Relaxed structures: Cu3SbS4

In Cu3SbS4, one S atom in 16 was replaced by Te, I or Bi. All runs used one cell of 32 atoms, in which the atoms and the lattice relaxed.

Te substituting for S in Cu3SbS4 (I-42m), 1 in 16, relaxed in r2SCAN:
32
Lattice="-5.4285 5.4285 0.0015 5.4061 5.4061 0 0.0127 -5.4188 -10.8276" pbc="T T T"
S 1.289 -1.289 -9.403
S -1.271 1.271 -9.434
S 4.119 1.287 -9.433
Te 1.216 4.19 -9.319
Cu -0.007 -2.697 -8.137
Cu 2.697 0.007 -8.137
Cu -2.566 0.177 -7.937
Cu -0.177 2.566 -7.937
S -1.382 -1.401 -6.806
S 1.401 1.382 -6.806
S -4.023 1.503 -6.794
S -1.503 4.023 -6.794
Sb 0.044 -0.044 -5.356
Cu 2.726 2.68 -5.43
Sb -0.008 5.414 -5.411
Cu -2.721 2.721 -5.347
S -1.403 1.403 -3.998
S 1.425 3.981 -4.042
S -1.421 6.828 -3.996
S -3.986 3.986 -3.909
Cu 0.019 2.708 -2.762
Cu 2.698 5.387 -2.762
Cu -2.685 5.418 -2.693
Cu -0.011 8.092 -2.693
S 1.313 1.319 -1.489
S -1.244 4.118 -1.468
S 4.088 4.093 -1.489
S 1.289 6.65 -1.468
Cu -0.122 0.122 -0.197
Sb -2.656 2.656 -0.103
Sb 2.694 2.712 0.001
Cu 0.009 5.398 -0.013

Te substituting for S in Cu3SbS4 (I-42m), 1 in 16, relaxed in PBEsol:
32
Lattice="-5.3902 5.3902 -0.004 5.3697 5.3697 0 0.0063 -5.376 -10.7304" pbc="T T T"
Sb 2.678 -2.678 -10.719
S 1.239 -1.239 -9.297
S -1.229 1.229 -9.336
S 4.111 1.258 -9.308
Te 1.194 4.176 -9.23
Cu -0.003 -2.677 -8.059
Cu 2.677 0.003 -8.059
Cu -2.541 0.172 -7.871
Cu -0.172 2.541 -7.871
S -1.399 -1.419 -6.766
S 1.419 1.399 -6.766
S -3.957 1.527 -6.765
S -1.527 3.957 -6.765
Cu 2.707 2.663 -5.385
Sb -0.004 5.374 -5.377
Sb 0.035 -0.035 -5.301
Cu -2.71 2.71 -5.297
S 1.445 3.925 -3.988
S -1.433 1.433 -3.935
S -3.935 3.935 -3.854
S -1.438 6.808 -3.95
Cu 0.014 2.7 -2.738
Cu -2.672 5.391 -2.679
Cu 2.67 5.356 -2.738
Cu -0.021 8.041 -2.679
S 1.274 1.291 -1.493
S -1.211 4.134 -1.483
S 4.079 4.096 -1.493
S 1.235 6.581 -1.483
Cu -0.127 0.127 -0.184
Sb -2.621 2.621 -0.125
Cu 0.012 5.358 -0.022

Te substituting for S in Cu3SbS4 (I-42m), 1 in 16, relaxed in HSE06:
32
Lattice="-5.462 5.462 0.0115 5.4354 5.4354 0 0.0247 -5.4601 -10.8818" pbc="T T T"
S 1.367 -1.367 -9.493
S -1.324 1.324 -9.52
S 4.115 1.321 -9.529
Te 1.245 4.191 -9.355
Cu -0.009 -2.724 -8.19
Cu 2.724 0.009 -8.19
Cu -2.58 0.179 -7.964
Cu -0.179 2.58 -7.964
S -1.338 -1.372 -6.813
S 1.372 1.338 -6.813
S -4.098 1.456 -6.781
S -1.456 4.098 -6.781
Cu 2.741 2.694 -5.462
Sb 0.051 -0.051 -5.389
Cu -2.726 2.726 -5.365
Sb -0.013 5.448 -5.424
S 1.386 4.049 -4.094
S -1.35 1.35 -4.047
S -4.054 4.054 -3.957
S -1.387 6.822 -4.039
Cu 0.024 2.717 -2.771
Cu 2.718 5.412 -2.771
Cu -2.692 5.442 -2.689
Cu -0.006 8.127 -2.689
S 1.373 1.362 -1.458
S 4.073 4.063 -1.458
S -1.295 4.077 -1.44
S 1.359 6.73 -1.44
Cu -0.116 0.116 -0.181
Sb -2.698 2.698 -0.073
Sb 2.715 2.721 -0.012
Cu 0.007 5.428 -0.02

I substituting for S in Cu3SbS4 (I-42m), 1 in 16, relaxed in r2SCAN:
32
Lattice="-5.412 5.412 -0.0223 5.4393 5.4393 0 -0.0357 -5.4035 -10.8596" pbc="T T T"
Sb 2.668 -2.668 -10.849
Cu -0.021 0.021 -10.833
I 1.379 4.06 -9.56
S 1.255 -1.255 -9.416
S -1.3 1.3 -9.438
S 4.158 1.281 -9.277
Cu 0.018 -2.687 -8.123
Cu 2.687 -0.018 -8.123
Cu -2.534 0.197 -7.924
Cu -0.197 2.534 -7.924
S -1.385 -1.412 -6.827
S 1.412 1.385 -6.827
S -4.009 1.473 -6.801
S -1.473 4.009 -6.801
Cu 2.719 2.72 -5.484
Sb -0.012 0.012 -5.369
Cu -2.722 2.722 -5.355
Sb -0.006 5.445 -5.435
S 1.436 4.004 -4.094
S -1.437 6.877 -4.054
S -1.442 1.442 -3.951
S -4.017 4.017 -3.959
Cu -0.007 2.806 -2.765
Cu 2.633 5.446 -2.765
Cu -2.71 5.456 -2.75
Cu -0.017 8.149 -2.75
S 1.286 1.371 -1.484
S 4.069 4.153 -1.484
S -1.205 4.293 -1.513
S 1.146 6.645 -1.513
Sb -2.306 2.306 -0.433
Cu -0.229 0.229 -0.205

I substituting for S in Cu3SbS4 (I-42m), 1 in 16, relaxed in PBEsol:
32
Lattice="-5.3739 5.3739 -0.0231 5.4005 5.4005 0 -0.0362 -5.3643 -10.7412" pbc="T T T"
Sb 2.648 -2.648 -10.725
Cu -0.025 0.025 -10.697
I 1.374 4.026 -9.472
S 1.219 -1.219 -9.289
S -1.272 1.272 -9.308
S 4.146 1.255 -9.16
Cu 0.024 -2.671 -8.028
Cu 2.671 -0.024 -8.028
Cu -2.54 0.152 -7.863
Cu -0.152 2.54 -7.863
S -1.399 -1.433 -6.772
S 1.433 1.399 -6.772
S -3.945 1.483 -6.754
S -1.483 3.945 -6.754
Cu 2.693 2.707 -5.422
Sb -0.012 5.412 -5.382
Sb -0.023 0.023 -5.305
Cu -2.708 2.708 -5.3
S 1.441 3.959 -4.024
S -1.458 6.859 -3.983
S -1.474 1.474 -3.874
S -3.965 3.965 -3.896
Cu -0.011 2.792 -2.727
Cu -2.703 5.43 -2.724
Cu 2.608 5.412 -2.727
Cu -0.03 8.104 -2.724
S 1.248 1.345 -1.485
S 4.055 4.153 -1.485
S -1.189 4.297 -1.506
S 1.104 6.589 -1.506
Sb -2.255 2.255 -0.473
Cu -0.202 0.202 -0.18

I substituting for S in Cu3SbS4 (I-42m), 1 in 16, relaxed in HSE06:
32
Lattice="-5.4678 5.4678 0.0571 5.4317 5.4317 0 0.0757 -5.5073 -10.9905" pbc="T T T"
S 1.426 -1.426 -9.579
S -1.258 1.258 -9.598
S 4.159 1.273 -9.599
I 1.156 4.275 -9.29
Cu 0.02 -2.755 -8.281
Cu 2.755 -0.02 -8.281
Cu -2.484 0.295 -7.905
Cu -0.295 2.484 -7.905
S -1.3 -1.392 -6.882
S 1.392 1.3 -6.882
S -4.078 1.485 -6.757
S -1.485 4.078 -6.757
Cu 2.762 2.67 -5.546
Sb 0.066 -0.066 -5.432
Sb 0.006 5.426 -5.44
Cu -2.723 2.723 -5.318
S 1.429 4.002 -4.153
S -1.323 1.323 -4.059
S -1.379 6.811 -4.071
S -4.059 4.059 -3.93
Cu 0.081 2.683 -2.803
Cu 2.748 5.351 -2.803
Cu -2.64 5.419 -2.69
Cu 0.013 8.072 -2.69
S 1.413 1.32 -1.466
S 4.112 4.018 -1.466
S -1.203 4.074 -1.493
S 1.358 6.635 -1.493
Cu -0.218 0.218 -0.274
Sb -2.692 2.692 -0.132
Cu 0.04 5.392 -0.034
Sb -2.748 8.18 0.051

Bi substituting for S in Cu3SbS4 (I-42m), 1 in 16, relaxed in r2SCAN:
32
Lattice="-5.4358 5.4358 0.0099 5.3773 5.3773 0 0.0391 -5.4164 -10.9041" pbc="T T T"
S -1.251 1.251 -9.566
S 4.091 1.286 -9.566
S 1.271 -1.271 -9.436
Bi 1.073 4.304 -9.218
Cu -0.05 -2.668 -8.199
Cu 2.668 0.05 -8.199
Cu -2.482 0.338 -7.939
Cu -0.338 2.482 -7.939
S -1.44 -1.369 -6.893
S 1.369 1.44 -6.893
S -4.05 1.567 -6.838
S -1.567 4.05 -6.838
Cu 2.709 2.669 -5.467
Sb 0.102 -0.102 -5.407
Cu -2.694 2.694 -5.364
Sb 0.005 5.373 -5.415
S -1.356 1.356 -4.057
S 1.449 3.928 -4.016
S -1.433 6.81 -4.045
S -3.939 3.939 -3.891
Cu 0.051 2.624 -2.768
Cu 2.753 5.326 -2.768
Cu -2.633 5.371 -2.713
Cu 0.006 8.01 -2.713
S 1.362 1.241 -1.513
S -1.22 4.04 -1.475
S 4.136 4.015 -1.513
S 1.337 6.598 -1.475
Cu -0.177 0.177 -0.267
Sb -2.747 2.747 -0.073
Sb 2.642 2.735 -0.004
Cu 0.023 5.354 -0.042

Bi substituting for S in Cu3SbS4 (I-42m), 1 in 16, relaxed in PBEsol:
32
Lattice="-5.3931 5.3931 0.0054 5.3447 5.3447 0 0.0295 -5.3743 -10.7863" pbc="T T T"
Sb 2.641 -2.641 -10.779
S -1.222 1.222 -9.483
S 4.072 1.272 -9.437
S 1.21 -1.21 -9.308
Bi 1.045 4.299 -9.063
Cu -0.068 -2.639 -8.116
Cu 2.639 0.068 -8.116
Cu -2.441 0.374 -7.84
Cu -0.374 2.441 -7.84
S -1.477 -1.379 -6.84
S 1.379 1.477 -6.84
S -4.012 1.592 -6.798
S -1.592 4.012 -6.798
Sb 0.104 -0.104 -5.369
Cu 2.685 2.659 -5.397
Sb 0.026 5.319 -5.361
Cu -2.662 2.662 -5.32
S -1.358 1.358 -4
S -1.433 6.778 -3.997
S -3.885 3.885 -3.85
S 1.477 3.867 -3.919
Cu 0.054 2.59 -2.725
Cu -2.602 5.328 -2.707
Cu 2.755 5.291 -2.725
Cu 0.017 7.947 -2.707
S 1.347 1.194 -1.502
S -1.195 4.023 -1.485
S 4.151 3.997 -1.502
S 1.321 6.54 -1.485
Cu -0.185 0.185 -0.257
Sb -2.734 2.734 -0.072
Cu 0.034 5.311 -0.075

Bi substituting for S in Cu3SbS4 (I-42m), 1 in 16, relaxed in HSE06:
32
Lattice="-5.4655 5.4655 0.0171 5.3926 5.3926 0 0.0536 -5.4461 -10.9723" pbc="T T T"
S 4.098 1.294 -9.674
S 1.383 -1.383 -9.559
S -1.299 1.299 -9.642
Bi 1.107 4.285 -9.252
Cu -0.051 -2.713 -8.279
Cu 2.713 0.051 -8.279
Cu -2.473 0.342 -7.96
Cu -0.342 2.473 -7.96
S -1.358 -1.344 -6.907
S 1.344 1.358 -6.907
S -4.112 1.508 -6.824
S -1.508 4.112 -6.824
Cu 2.714 2.679 -5.537
Sb 0.102 -0.102 -5.43
Cu -2.694 2.694 -5.382
Sb -0.027 5.42 -5.446
S -1.314 1.314 -4.097
S 1.377 4.015 -4.125
S -1.415 6.808 -4.096
S -4.015 4.015 -3.948
Cu 0.025 2.669 -2.787
Cu 2.723 5.368 -2.787
Cu -2.652 5.405 -2.7
Cu -0.012 8.044 -2.7
S 1.394 1.318 -1.493
S -1.279 4.03 -1.45
S 4.074 3.998 -1.493
S 1.362 6.672 -1.45
Cu -0.142 0.142 -0.248
Cu 0.027 5.365 -0.053
Sb 2.681 2.712 -0.027
Sb -2.776 2.776 -0.037
